Relaxed structures from a DFT study of Br on N's site in Si3N4 (P31c)

They can include metastable forms and reference structures, such as a clean host or a free molecule. Learned potentials proposed many of the starting structures, and made any amorphous part.

A periodic cell (BrN47Si36, charge -4), relaxed in r2SCAN:
84
Lattice="3.8763 -6.7139 5.6197 -7.7525 0 5.6197 -3.8763 -6.7139 -5.6197" pbc="T T T"
N -3.842 -6.715 -4.022
N -2.714 -8.857 -2.674
N -6.311 -6.657 -2.617
N -2.58 -4.586 -2.609
N -1.444 -11.129 -1.379
N -5.166 -9.094 -1.37
N -8.797 -6.451 -1.268
N -1.001 -6.362 -1.279
N -1.138 -2.622 -1.288
N -3.835 -6.652 -1.233
Si -5.442 -6.125 -1.186
Si -2.552 -5.566 -1.17
N -5.506 -4.377 -1.243
Si -3.419 -8.457 -0.919
Si -6.129 -9.59 -0.015
Si -7.952 -7.265 0.004
Si -0.231 -7.25 0.018
Si -5.214 -3.248 0.005
Si -2.291 -2.866 0.001
Br -3.804 -10.929 0.144
Si -1.563 -9.766 0.086
N -6.318 -6.71 0.204
N -2.649 -4.545 0.218
Si -2.653 -8.106 1.422
N -8.77 -7.006 1.527
N -1.085 -6.971 1.478
N -5.001 -4.036 1.543
N -1.661 -2.296 1.508
Si 0.324 -11.725 1.638
N -1.117 -10.861 1.586
N -5.673 -9.007 1.603
Si -10.309 -7.856 1.631
Si -5.475 -7.267 1.635
Si -1.597 -0.561 1.628
N -3.904 -6.65 1.744
Si -3.54 -5.017 1.657
N -7.728 -4.457 2.472
N 0.008 -4.466 2.547
N -3.858 -11.146 2.832
Si -2.249 -10.457 2.834
Si -7.972 -6.151 2.806
Si -0.275 -6.172 2.768
Si -6.157 -3.807 2.795
Si -9.081 -3.428 2.794
Si -1.314 -3.362 2.845
Si -4.074 -12.84 2.859
Si -5.23 -10.11 2.877
Si 1.605 -3.795 2.856
N -6.472 -11.327 3.009
N -6.34 -6.668 3.024
N 1.395 -6.71 3.016
N -2.603 -4.558 3.027
N -6.527 -2.123 3.018
N -2.652 -8.802 3.119
N -1.085 -6.486 4.304
N -5.568 -4.383 4.329
N -5.069 -9.259 4.389
Si -5.512 -6.122 4.442
Si 2.285 -6.092 4.404
Si -2.576 -5.585 4.422
Si -7.418 -1.7 4.443
Si -6.437 -12.299 4.452
Si -3.561 -8.387 4.477
N -3.894 -6.694 4.492
N -7.741 -8.918 5.342
N 0.011 -8.923 5.319
N -3.866 -2.228 5.324
Si -6.217 -9.584 5.637
Si -0.197 -7.226 5.6
Si -5.2 -3.268 5.616
N -6.491 -11.292 5.844
N 1.485 -6.791 5.779
N -6.326 -6.694 5.838
N -2.78 -4.563 5.791
N -6.48 -2.109 5.796
N -2.628 -8.807 5.876
N -5.05 -4.088 7.136
N -5.542 -9.009 7.157
N -1.001 -6.976 7.158
Si -2.54 -7.8 7.272
Si -5.517 -7.271 7.257
N -3.876 -6.697 7.283
Si -3.581 -4.984 7.261
N -3.85 -6.732 10.056

A periodic cell (BrN47Si36, charge -3, atomic moments summing to 0.5 μB), relaxed in r2SCAN:
84
Lattice="3.8763 -6.7139 5.6197 -7.7525 0 5.6197 -3.8763 -6.7139 -5.6197" pbc="T T T"
N -3.847 -6.72 -4.006
N -2.697 -8.839 -2.585
N -6.323 -6.652 -2.619
N -2.573 -4.585 -2.606
N -5.224 -9.065 -1.392
N -1.441 -11.108 -1.327
N -3.871 -6.617 -1.251
N -8.804 -6.456 -1.267
N -1.003 -6.375 -1.28
N -1.134 -2.619 -1.285
Si -5.484 -6.109 -1.184
Si -2.547 -5.563 -1.174
N -5.534 -4.371 -1.229
Si -3.547 -8.38 -0.989
Si -6.164 -9.583 -0.016
Si -7.969 -7.266 0.013
Si -0.209 -7.25 0.006
Si -5.211 -3.25 0.019
Si -2.287 -2.872 -0.004
Br -3.77 -10.851 0.114
Si -1.449 -9.849 0.142
N -6.332 -6.709 0.208
N -2.643 -4.553 0.215
Si -2.595 -8.082 1.37
N -8.775 -7.014 1.543
N -1.065 -6.976 1.471
N -1.665 -2.293 1.502
Si 0.347 -11.738 1.647
N -1.108 -10.874 1.611
N -5.654 -9.008 1.585
Si -5.481 -7.27 1.632
Si -3.532 -5.034 1.642
N -4.998 -4.057 1.55
Si -1.607 -0.56 1.632
Si -10.311 -7.857 1.665
N -3.878 -6.695 1.67
N -7.723 -4.458 2.476
N 0.005 -4.447 2.563
N -3.871 -11.167 2.777
Si -0.269 -6.16 2.773
Si -7.966 -6.148 2.808
Si -6.153 -3.808 2.807
Si -9.072 -3.425 2.799
Si -1.344 -3.364 2.832
Si -4.091 -12.857 2.853
Si -2.264 -10.498 2.852
Si -5.229 -10.115 2.864
Si 1.605 -3.794 2.886
N -6.478 -11.321 3.015
N -2.674 -8.832 3.038
N -6.325 -6.662 3.021
N 1.407 -6.678 3.018
N -2.606 -4.576 3.022
N -6.524 -2.12 3.021
N -1.075 -6.477 4.308
N -5.569 -4.385 4.345
N -5.055 -9.266 4.374
Si -3.549 -8.392 4.437
Si -5.503 -6.122 4.444
Si 2.288 -6.095 4.425
Si -2.572 -5.591 4.426
Si -6.435 -12.296 4.455
N -3.885 -6.699 4.465
Si -7.416 -1.698 4.456
N -7.723 -8.926 5.338
N 0.015 -8.934 5.314
N -3.892 -2.229 5.337
Si -6.187 -9.587 5.637
Si -0.202 -7.24 5.6
Si -5.219 -3.273 5.638
N -6.483 -11.292 5.85
N -2.62 -8.803 5.849
N 1.468 -6.773 5.791
N -6.315 -6.699 5.838
N -2.772 -4.562 5.793
N -6.502 -2.12 5.837
N -1.008 -6.977 7.15
N -5.538 -9.006 7.161
N -5.05 -4.081 7.166
Si -2.545 -7.804 7.261
Si -5.508 -7.268 7.262
N -3.872 -6.693 7.277
Si -3.576 -4.983 7.266
N -3.851 -6.726 10.063

A periodic cell (BrN47Si36, charge -1, atomic moments summing to 0.5 μB), relaxed in r2SCAN:
84
Lattice="3.8763 -6.7139 5.6197 -7.7525 0 5.6197 -3.8763 -6.7139 -5.6197" pbc="T T T"
N -3.854 -6.721 -3.965
N -6.325 -6.649 -2.611
N -2.577 -4.592 -2.589
N -2.652 -8.831 -2.472
N -1.387 -11.141 -1.353
N -5.25 -9.084 -1.384
N -8.808 -6.444 -1.259
N -1.009 -6.386 -1.27
N -5.537 -4.368 -1.252
N -1.136 -2.618 -1.283
N -3.881 -6.642 -1.201
Si -5.507 -6.106 -1.17
Si -2.546 -5.57 -1.162
Si -3.634 -8.381 -1.032
Si -6.226 -9.559 -0.02
Si -7.992 -7.255 0.024
Si -0.208 -7.25 0.004
Si -5.21 -3.248 0.006
Si -2.286 -2.873 -0.008
Br -3.646 -10.715 0.087
Si -1.324 -10.024 0.06
N -6.348 -6.711 0.216
N -2.648 -4.556 0.219
Si -2.565 -7.893 1.429
N -1.038 -6.971 1.498
N -5.012 -4.061 1.539
N -1.67 -2.294 1.506
N -1.092 -10.839 1.602
N -5.635 -9.006 1.556
Si -5.506 -7.271 1.637
N -8.784 -7.019 1.564
N -3.88 -6.697 1.638
Si -3.548 -5.01 1.634
Si -1.618 -0.56 1.638
Si 0.364 -11.743 1.664
Si -10.31 -7.856 1.711
N -7.728 -4.462 2.483
N 0.011 -4.428 2.586
N -3.882 -11.187 2.734
Si -2.282 -10.529 2.839
Si -5.237 -10.125 2.843
Si -7.967 -6.145 2.817
Si -0.238 -6.14 2.803
Si -6.159 -3.809 2.809
Si -9.073 -3.426 2.805
Si -1.369 -3.374 2.823
Si -4.103 -12.876 2.854
N -2.7 -8.843 2.926
Si 1.618 -3.806 2.885
N -6.486 -11.317 3.016
N -6.325 -6.666 3.026
N 1.42 -6.675 3.016
N -2.616 -4.584 3.015
N -6.526 -2.122 3.023
N -1.06 -6.452 4.318
N -5.049 -9.272 4.35
Si -3.548 -8.389 4.396
N -3.876 -6.696 4.437
Si -5.501 -6.12 4.447
Si 2.303 -6.139 4.423
Si -2.565 -5.58 4.434
N -5.574 -4.385 4.351
Si -6.439 -12.299 4.451
Si -7.412 -1.711 4.471
N -7.745 -8.938 5.329
N 0.018 -8.934 5.307
N -3.931 -2.22 5.34
Si -6.171 -9.586 5.629
Si -0.203 -7.246 5.605
Si -5.249 -3.274 5.648
N -6.511 -11.285 5.846
N -2.615 -8.794 5.806
N 1.463 -6.752 5.801
N -6.318 -6.719 5.832
N -2.728 -4.551 5.805
N -6.534 -2.135 5.891
N -1.011 -6.988 7.147
N -5.546 -9.011 7.157
Si -2.549 -7.813 7.25
N -5.048 -4.082 7.17
Si -5.501 -7.275 7.257
N -3.871 -6.696 7.264
Si -3.569 -4.988 7.264
N -3.842 -6.741 10.078

A periodic cell (BrN47Si36, charge +1, atomic moments summing to 0.5 μB), relaxed in r2SCAN:
84
Lattice="3.8763 -6.7139 5.6197 -7.7525 0 5.6197 -3.8763 -6.7139 -5.6197" pbc="T T T"
N -3.876 -6.759 -3.949
N -2.622 -8.842 -2.584
N -6.331 -6.661 -2.596
N -2.581 -4.637 -2.575
N -1.428 -11.234 -1.412
N -5.281 -9.168 -1.432
Si -3.745 -8.389 -1.385
N -1.019 -6.407 -1.252
N -1.166 -2.632 -1.289
N -8.792 -6.354 -1.246
N -5.548 -4.392 -1.243
N -3.881 -6.718 -1.143
Si -5.53 -6.119 -1.15
Si -2.539 -5.607 -1.134
Si -0.881 -10.364 -0.033
Si -6.274 -9.553 -0.037
Si -7.997 -7.235 0.012
Si -0.239 -7.228 0.048
Si -5.227 -3.253 0.02
Si -2.322 -2.893 -0.026
Br -3.228 -9.881 0.179
N -6.349 -6.728 0.226
N -2.685 -4.577 0.218
N -5.641 -9.023 1.528
N -8.809 -6.987 1.533
N -5.037 -4.078 1.54
N -1.698 -2.313 1.486
N -1.101 -10.878 1.621
Si -10.303 -7.857 1.623
N -0.986 -6.9 1.576
Si -3.587 -5.007 1.641
Si -1.653 -0.58 1.635
Si 0.336 -11.797 1.734
Si -2.495 -7.719 1.726
Si -5.527 -7.291 1.652
N -3.905 -6.7 1.679
N -7.744 -4.486 2.488
N -3.869 -11.159 2.576
N 0.019 -4.423 2.617
Si -4.101 -12.849 2.832
Si -5.251 -10.14 2.813
Si -7.98 -6.166 2.826
Si -6.178 -3.829 2.809
Si 1.629 -3.831 2.824
Si -9.082 -3.452 2.811
Si -1.413 -3.437 2.765
Si -2.277 -10.52 2.86
Si -0.191 -6.117 2.877
N -6.501 -11.318 3.006
N -6.346 -6.707 3.04
N 1.418 -6.734 3.029
N -2.639 -4.621 3.01
N -6.537 -2.146 3.034
N -2.63 -8.824 3.058
N -5.046 -9.311 4.342
N -5.578 -4.412 4.34
Si -6.468 -12.315 4.415
N -1.031 -6.389 4.374
Si 2.288 -6.223 4.415
Si -3.554 -8.399 4.469
N -3.88 -6.707 4.47
Si -5.512 -6.142 4.453
Si -2.568 -5.583 4.451
Si -7.432 -1.748 4.459
N -7.785 -8.912 5.346
N -0.007 -8.934 5.306
N -3.957 -2.203 5.304
Si -6.17 -9.522 5.624
Si -0.223 -7.249 5.637
Si -5.258 -3.286 5.613
N -6.779 -11.22 5.778
N -6.322 -6.76 5.839
N 1.427 -6.712 5.825
N -2.686 -4.541 5.81
N -2.635 -8.818 5.857
N -6.546 -2.161 5.859
N -5.04 -4.1 7.131
N -5.55 -9.04 7.158
N -1.022 -7.002 7.176
Si -3.564 -5.003 7.243
Si -2.554 -7.828 7.28
Si -5.498 -7.296 7.263
N -3.873 -6.706 7.277
N -3.845 -6.775 10.091

A periodic cell (BrN47Si36, charge +2), relaxed in r2SCAN:
84
Lattice="3.8763 -6.7139 5.6197 -7.7525 0 5.6197 -3.8763 -6.7139 -5.6197" pbc="T T T"
Br -3.876 -6.713 -3.972
N -2.583 -8.937 -2.529
N -6.448 -6.72 -2.526
N -2.595 -4.484 -2.528
N -5.025 -9.338 -1.308
N -1.026 -6.396 -1.305
N -5.572 -4.407 -1.307
N -1.686 -11.16 -1.243
Si -3.564 -8.423 -1.169
N -3.874 -6.715 -1.204
N -8.818 -6.386 -1.24
Si -5.51 -6.13 -1.167
Si -2.55 -5.591 -1.167
N -1.121 -2.597 -1.242
Si -1.372 -9.939 -0.053
Si -7.918 -7.271 -0.051
Si -2.335 -2.934 -0.051
Si -6.154 -9.613 -0.015
Si -0.224 -7.241 -0.014
Si -5.245 -3.291 -0.014
N -2.649 -8.812 0.211
N -6.304 -6.728 0.212
N -2.672 -4.604 0.212
N -1.172 -10.665 1.538
N -5.567 -9.024 1.512
N -8.646 -7.081 1.54
N -1.029 -7.026 1.513
N -5.026 -4.092 1.515
N -1.807 -2.397 1.54
Si -2.561 -7.828 1.638
Si -5.495 -7.296 1.639
N -3.874 -6.715 1.636
Si -3.567 -5.021 1.639
Si 0.394 -11.221 1.687
Si -9.913 -8.158 1.687
Si -2.109 -0.763 1.689
N -3.887 -11.168 2.487
N -7.726 -4.477 2.486
N -0.011 -4.498 2.485
Si -4.192 -12.822 2.835
Si -2.336 -10.494 2.819
Si -5.233 -10.126 2.797
Si -7.917 -6.156 2.82
Si -0.241 -6.184 2.797
Si 1.574 -3.932 2.833
Si -6.15 -3.832 2.798
Si -1.37 -3.493 2.819
Si -9.008 -3.387 2.834
N -6.492 -11.313 3.034
N -2.666 -8.822 3.033
N -6.305 -6.708 3.033
N 1.416 -6.68 3.035
N -2.654 -4.613 3.033
N -6.548 -2.148 3.036
N -5.025 -9.289 4.31
N -1.068 -6.422 4.311
N -5.528 -4.431 4.31
Si -3.551 -8.395 4.448
Si -5.493 -6.155 4.449
Si -2.581 -5.594 4.449
Si -6.458 -12.269 4.479
N -3.875 -6.714 4.477
Si 2.228 -6.175 4.481
Si -7.395 -1.7 4.48
N -0.022 -8.974 5.263
N -7.757 -8.922 5.262
N -3.844 -2.249 5.262
Si -6.157 -9.51 5.567
Si -0.313 -7.294 5.568
Si -5.155 -3.339 5.568
N -6.519 -11.195 5.835
N -2.633 -8.83 5.836
N 1.326 -6.763 5.836
N -6.328 -6.732 5.837
N -2.663 -4.581 5.837
N -6.433 -2.185 5.835
N -5.575 -9.015 7.156
N -1.032 -7.039 7.158
N -5.015 -4.09 7.157
Si -2.574 -7.852 7.269
Si -5.51 -7.273 7.269
N -3.875 -6.715 7.286
Si -3.54 -5.02 7.268
N -3.875 -6.714 10.108

A periodic cell (BrN47Si36), relaxed in r2SCAN:
84
Lattice="3.8763 -6.7139 5.6197 -7.7525 0 5.6197 -3.8763 -6.7139 -5.6197" pbc="T T T"
Br -3.613 -6.97 -4.015
N -6.404 -6.7 -2.581
N -2.615 -4.521 -2.582
N -2.501 -8.938 -2.453
N -1.708 -11.176 -1.256
N -5.053 -9.318 -1.319
N -1.011 -6.409 -1.329
N -5.583 -4.414 -1.305
N -1.209 -2.547 -1.31
Si -3.55 -8.44 -1.183
N -3.873 -6.72 -1.199
N -8.808 -6.388 -1.249
Si -5.514 -6.147 -1.184
Si -2.561 -5.594 -1.202
Si -2.348 -2.909 -0.067
Si -1.407 -9.978 -0.032
Si -6.192 -9.593 -0.014
Si -8.001 -7.267 0.025
Si -0.225 -7.233 0
Si -5.257 -3.283 -0.028
N -2.677 -8.832 0.24
N -6.325 -6.747 0.182
N -2.675 -4.596 0.181
N -1.196 -10.751 1.531
N -5.53 -9.014 1.496
N -1.053 -6.999 1.513
N -5.031 -4.081 1.501
N -1.847 -2.383 1.524
Si 0.335 -11.462 1.648
Si -2.577 -7.831 1.639
Si -5.505 -7.279 1.612
N -8.654 -6.99 1.596
N -3.879 -6.706 1.624
Si -3.571 -5.011 1.617
Si -1.914 -0.696 1.647
N -3.906 -11.178 2.496
N -0.045 -4.478 2.492
N -7.727 -4.386 2.498
Si -8.603 -8.496 2.638
Si -4.169 -12.854 2.823
Si -2.345 -10.522 2.81
Si -5.262 -10.135 2.784
Si -0.252 -6.164 2.798
Si -7.889 -6.042 2.785
Si 1.534 -3.905 2.813
Si -6.129 -3.779 2.81
Si -1.399 -3.462 2.8
Si -9.08 -3.363 2.805
N -6.517 -11.322 3.009
N -2.676 -8.838 3.028
N 1.395 -6.685 3.006
N -6.277 -6.627 3.002
N -2.66 -4.614 3.017
N -6.542 -2.111 2.993
N -5.065 -9.296 4.305
N -1.061 -6.411 4.317
N -5.478 -4.409 4.291
Si -6.471 -12.301 4.446
Si -3.577 -8.408 4.439
Si 2.236 -6.183 4.444
Si -5.476 -6.113 4.432
Si -2.581 -5.584 4.446
N -3.869 -6.72 4.459
Si -7.404 -1.736 4.47
N -0.044 -8.963 5.248
N -7.793 -8.93 5.357
N -3.9 -2.245 5.357
Si -6.194 -9.546 5.581
Si -0.287 -7.283 5.579
Si -5.307 -3.277 5.606
N -6.556 -11.229 5.809
N -2.653 -8.837 5.817
N 1.356 -6.765 5.813
N -6.335 -6.719 5.807
N -2.658 -4.574 5.832
N -6.587 -2.279 5.77
N -5.575 -8.999 7.12
N -1.047 -7.018 7.134
N -5.092 -4.188 7.123
Si -2.582 -7.839 7.239
Si -5.518 -7.265 7.24
N -3.887 -6.714 7.242
Si -3.576 -5.019 7.241
N -3.889 -6.724 10.046

A periodic cell (BrN47Si36, charge -2), relaxed in r2SCAN:
84
Lattice="3.8763 -6.7139 5.6197 -7.7525 0 5.6197 -3.8763 -6.7139 -5.6197" pbc="T T T"
Br -3.424 -6.837 -4.135
N -2.636 -4.46 -2.599
N -2.403 -8.957 -2.491
N -6.404 -6.667 -2.537
Si -3.804 -8.36 -1.586
N -1.009 -6.347 -1.327
N -5.623 -4.355 -1.309
N -1.208 -2.55 -1.31
N -1.722 -11.195 -1.244
N -3.902 -6.626 -1.224
N -8.801 -6.383 -1.237
Si -5.528 -6.078 -1.174
Si -2.58 -5.565 -1.235
Si -1.499 -9.901 -0.093
Si -2.378 -2.893 -0.069
Si -6.2 -9.661 0.034
Si -7.968 -7.271 0.021
Si -0.259 -7.203 0.002
Si -5.258 -3.248 -0.034
N -2.748 -8.749 0.102
N -6.314 -6.723 0.188
N -2.701 -4.59 0.152
N -1.215 -10.678 1.497
N -5.555 -9.012 1.518
Si -2.621 -7.839 1.537
N -1.07 -6.998 1.524
N -5.027 -4.062 1.496
N -1.979 -2.525 1.543
Si 0.317 -11.391 1.61
Si -5.511 -7.278 1.61
N -8.55 -7.032 1.613
N -3.903 -6.696 1.607
Si -3.567 -5.012 1.602
Si -1.552 -0.988 2.11
N -3.92 -11.171 2.492
N -0.037 -4.504 2.485
N -7.73 -4.381 2.482
Si -8.534 -8.56 2.615
Si -4.139 -12.861 2.82
Si -2.359 -10.492 2.779
Si -5.275 -10.134 2.79
Si -0.253 -6.185 2.829
Si -7.877 -6.038 2.797
Si 1.535 -3.929 2.824
Si -6.131 -3.777 2.803
Si -1.411 -3.516 2.826
Si -9.086 -3.347 2.796
N -6.523 -11.328 3.011
N -2.709 -8.814 2.981
N 1.396 -6.7 3.04
N -6.266 -6.617 3.018
N -2.653 -4.703 3.02
N -6.546 -2.113 2.987
N -5.072 -9.273 4.294
N -5.483 -4.405 4.29
Si -3.576 -8.403 4.416
N -1.011 -6.408 4.382
Si -5.47 -6.109 4.446
N -1.189 -2.838 4.413
Si -6.47 -12.293 4.456
N -3.87 -6.726 4.474
Si 2.227 -6.214 4.538
Si -2.553 -5.62 4.472
Si -7.414 -1.728 4.464
N -0.059 -8.941 5.223
N -7.82 -8.891 5.321
N -3.894 -2.261 5.372
Si -6.219 -9.493 5.557
Si -5.312 -3.282 5.615
Si -0.155 -7.262 5.656
N -6.552 -11.16 5.772
N -2.671 -8.831 5.813
N -6.348 -6.712 5.815
N -6.597 -2.288 5.757
N 1.488 -6.857 5.932
N -2.702 -4.623 5.864
N -5.587 -8.983 7.11
N -5.111 -4.227 7.117
Si -2.577 -7.834 7.233
N -1.04 -7.026 7.155
Si -5.535 -7.257 7.261
N -3.898 -6.734 7.252
Si -3.599 -5.047 7.264
N -3.881 -6.721 10.011

A periodic cell (BrN47Si36, charge -4), relaxed in r2SCAN:
84
Lattice="3.8763 -6.7139 5.6197 -7.7525 0 5.6197 -3.8763 -6.7139 -5.6197" pbc="T T T"
Br -3.458 -7.907 -3.814
N -2.701 -4.603 -2.695
N -6.387 -6.666 -2.596
N -2.136 -9.082 -1.956
N -1.389 -2.484 -1.414
N -5.051 -9.282 -1.319
N -8.777 -6.359 -1.267
N -1.012 -6.322 -1.28
Si -2.575 -5.545 -1.257
N -5.613 -4.36 -1.339
N -1.617 -11.275 -1.22
Si -3.545 -8.383 -1.173
N -3.878 -6.665 -1.203
Si -5.498 -6.089 -1.232
Si -1.485 -9.812 -0.217
Si -2.413 -2.844 -0.058
Si -6.202 -9.555 -0.028
Si -7.932 -7.194 0.001
Si -0.214 -7.191 -0.006
Si -5.288 -3.273 -0.028
N -2.728 -4.547 0.142
N -6.269 -6.69 0.165
N -2.772 -8.729 0.32
N -1.226 -10.471 1.468
N -5.515 -8.98 1.488
N -8.587 -6.895 1.541
N -1.036 -6.938 1.533
N -5.056 -4.049 1.514
N -2.033 -2.32 1.53
Si 0.013 -11.699 1.572
Si -5.494 -7.236 1.622
Si -3.575 -4.944 1.614
Si -1.632 -0.471 1.627
Si -2.575 -7.763 1.68
N -3.877 -6.636 1.661
Si -8.59 -8.613 2.294
N -3.913 -11.14 2.477
N 0.009 -4.398 2.548
N -7.732 -4.371 2.597
Si -2.34 -10.432 2.737
Si -1.387 -3.364 2.749
Si -4.133 -12.83 2.801
Si -5.293 -10.126 2.781
Si -7.896 -6.063 2.823
Si -0.22 -6.097 2.811
Si -9.191 -3.425 2.761
Si 1.651 -3.944 2.875
Si -6.107 -3.776 2.924
N -6.5 -11.375 3.001
N 1.406 -6.697 3.007
N -6.252 -6.589 3.02
N -2.599 -4.599 2.988
N -6.502 -2.096 2.99
N -2.718 -8.775 3.063
N -5.096 -9.316 4.32
N -1.036 -6.362 4.332
N -5.273 -4.389 4.304
Si -5.439 -6.05 4.448
Si -2.574 -5.548 4.432
Si -7.499 -1.856 4.403
Si -6.473 -12.331 4.48
Si -3.619 -8.406 4.466
N -3.848 -6.713 4.495
Si 2.276 -6.242 4.467
N -0.118 -8.929 5.214
N -7.776 -8.862 5.339
N -3.891 -2.18 5.297
N -6.887 -2.86 5.482
Si -6.263 -9.595 5.599
Si -0.262 -7.261 5.591
N -6.64 -11.27 5.806
N -2.693 -8.853 5.83
N 1.37 -6.778 5.804
N -6.318 -6.697 5.801
N -2.643 -4.551 5.836
Si -5.325 -3.18 5.872
N -5.579 -9.013 7.089
N -1.048 -6.991 7.123
N -5.121 -4.46 7.136
Si -2.555 -7.861 7.239
Si -5.515 -7.271 7.228
Si -3.555 -5.078 7.238
N -3.858 -6.771 7.264
N -3.851 -6.817 10.125

A periodic cell (BrN47Si36, charge -3, atomic moments summing to 0.5 μB), relaxed in r2SCAN:
84
Lattice="3.8763 -6.7139 5.6197 -7.7525 0 5.6197 -3.8763 -6.7139 -5.6197" pbc="T T T"
Br -3.436 -7.742 -3.768
N -2.75 -4.586 -2.677
N -6.398 -6.673 -2.594
N -2.129 -9.043 -2.027
N -1.295 -2.57 -1.362
N -1.622 -11.248 -1.254
N -5.015 -9.283 -1.333
N -5.629 -4.358 -1.343
Si -3.529 -8.347 -1.184
N -3.903 -6.641 -1.158
N -8.797 -6.403 -1.242
N -1.041 -6.256 -1.225
Si -5.532 -6.09 -1.219
Si -2.612 -5.512 -1.228
Si -1.497 -9.833 -0.178
Si -5.279 -3.257 -0.06
Si -6.153 -9.58 -0.035
Si -7.97 -7.301 0.019
Si -0.24 -7.175 0.011
Si -2.392 -2.834 -0.039
N -6.313 -6.726 0.156
N -2.738 -4.522 0.17
N -2.76 -8.716 0.295
N -1.261 -10.454 1.479
N -5.514 -8.991 1.486
N -1.044 -6.937 1.55
N -5.073 -4.068 1.467
N -1.963 -2.285 1.523
Si -0.036 -11.68 1.593
Si -5.493 -7.24 1.591
N -8.555 -7.144 1.601
Si -3.586 -4.948 1.613
Si -1.616 -0.405 1.621
Si -2.58 -7.765 1.678
N -3.879 -6.638 1.655
N -3.938 -11.154 2.498
N -7.791 -4.46 2.515
N 0.013 -4.386 2.512
Si -2.376 -10.439 2.749
Si -1.392 -3.361 2.741
Si -4.151 -12.849 2.822
Si -5.31 -10.13 2.797
Si -8.241 -8.574 2.798
Si -7.94 -6.162 2.841
Si -0.219 -6.086 2.808
Si 1.651 -3.901 2.838
Si -6.189 -3.836 2.781
Si -9.198 -3.455 2.768
N -6.578 -2.157 2.939
N -6.508 -11.392 3.008
N 1.409 -6.679 2.994
N -6.241 -6.58 2.98
N -2.619 -4.58 2.995
N -2.748 -8.779 3.053
N -5.381 -4.436 4.21
N -5.117 -9.316 4.336
N -1.028 -6.357 4.329
Si -5.458 -6.111 4.416
Si -2.561 -5.561 4.425
Si -7.454 -1.83 4.411
Si -6.48 -12.346 4.489
Si -3.632 -8.407 4.461
N -3.854 -6.707 4.485
Si 2.268 -6.221 4.454
N -0.094 -8.919 5.212
N -3.864 -2.268 5.285
N -7.796 -8.866 5.372
Si -6.274 -9.611 5.622
Si -0.261 -7.254 5.6
Si -5.241 -3.337 5.553
N -6.62 -2.525 5.591
N -6.667 -11.288 5.825
N -2.685 -8.835 5.811
N 1.368 -6.756 5.795
N -6.328 -6.696 5.798
N -2.631 -4.569 5.827
N -5.595 -9.021 7.111
N -1.061 -7.005 7.134
N -5.081 -4.266 7.068
Si -2.582 -7.853 7.23
Si -5.527 -7.287 7.227
Si -3.56 -5.047 7.231
N -3.888 -6.74 7.252
N -3.87 -6.813 10.109

A periodic cell (BrN47Si36, charge -1, atomic moments summing to 0.5 μB), relaxed in r2SCAN:
84
Lattice="3.8763 -6.7139 5.6197 -7.7525 0 5.6197 -3.8763 -6.7139 -5.6197" pbc="T T T"
Br -3.596 -6.979 -4.012
N -6.399 -6.685 -2.593
N -2.647 -4.503 -2.573
N -2.486 -8.92 -2.434
N -1.696 -11.172 -1.271
N -5.045 -9.309 -1.318
N -8.808 -6.389 -1.269
N -5.59 -4.41 -1.306
N -1.219 -2.552 -1.308
Si -3.535 -8.429 -1.182
N -3.871 -6.706 -1.195
N -1.01 -6.273 -1.227
Si -5.512 -6.145 -1.187
Si -2.571 -5.559 -1.179
Si -2.356 -2.896 -0.061
Si -1.415 -9.976 -0.04
Si -6.197 -9.585 -0.023
Si -8.008 -7.275 0.014
Si -0.237 -7.22 0.001
Si -5.257 -3.286 -0.024
N -6.321 -6.757 0.167
N -2.721 -4.564 0.198
N -2.681 -8.829 0.255
N -1.212 -10.767 1.524
N -5.527 -9.008 1.488
N -1.046 -6.996 1.532
N -5.048 -4.081 1.507
N -1.844 -2.374 1.528
Si 0.328 -11.461 1.645
Si -2.571 -7.823 1.646
Si -5.502 -7.27 1.606
N -8.661 -6.975 1.553
N -3.872 -6.699 1.624
Si -3.586 -5 1.632
Si -1.899 -0.686 1.641
N -3.915 -11.172 2.49
N -0.026 -4.465 2.496
N -7.746 -4.44 2.526
Si -8.517 -8.489 2.636
Si -4.17 -12.85 2.812
Si -2.352 -10.521 2.807
Si -5.28 -10.131 2.778
Si -0.236 -6.15 2.798
Si -7.917 -6.138 2.832
Si 1.57 -3.861 2.782
Si -6.162 -3.82 2.817
Si -1.382 -3.455 2.802
Si -9.074 -3.389 2.809
N -6.526 -11.328 2.998
N -2.676 -8.837 3.031
N 1.398 -6.701 3.006
N -6.241 -6.592 2.988
N -2.651 -4.606 3.019
N -6.559 -2.138 2.987
N -5.072 -9.297 4.303
N -1.05 -6.397 4.32
N -5.474 -4.41 4.295
Si -6.471 -12.304 4.439
Si -3.581 -8.409 4.439
Si 2.241 -6.177 4.432
Si -5.471 -6.109 4.434
Si -2.574 -5.578 4.446
N -3.859 -6.718 4.463
Si -7.409 -1.751 4.467
N -0.052 -8.953 5.251
N -3.898 -2.25 5.307
N -7.803 -8.929 5.39
Si -6.202 -9.54 5.588
Si -0.283 -7.275 5.578
Si -5.3 -3.282 5.621
N -6.562 -11.229 5.803
N -2.655 -8.844 5.814
N -6.327 -6.755 5.794
N 1.362 -6.76 5.808
N -2.65 -4.572 5.832
N -6.594 -2.294 5.764
N -5.56 -9.013 7.124
N -1.046 -7.026 7.132
N -5.134 -4.304 7.067
Si -2.58 -7.858 7.243
Si -5.512 -7.275 7.237
N -3.875 -6.735 7.244
Si -3.588 -5.035 7.227
N -3.888 -6.732 10.046
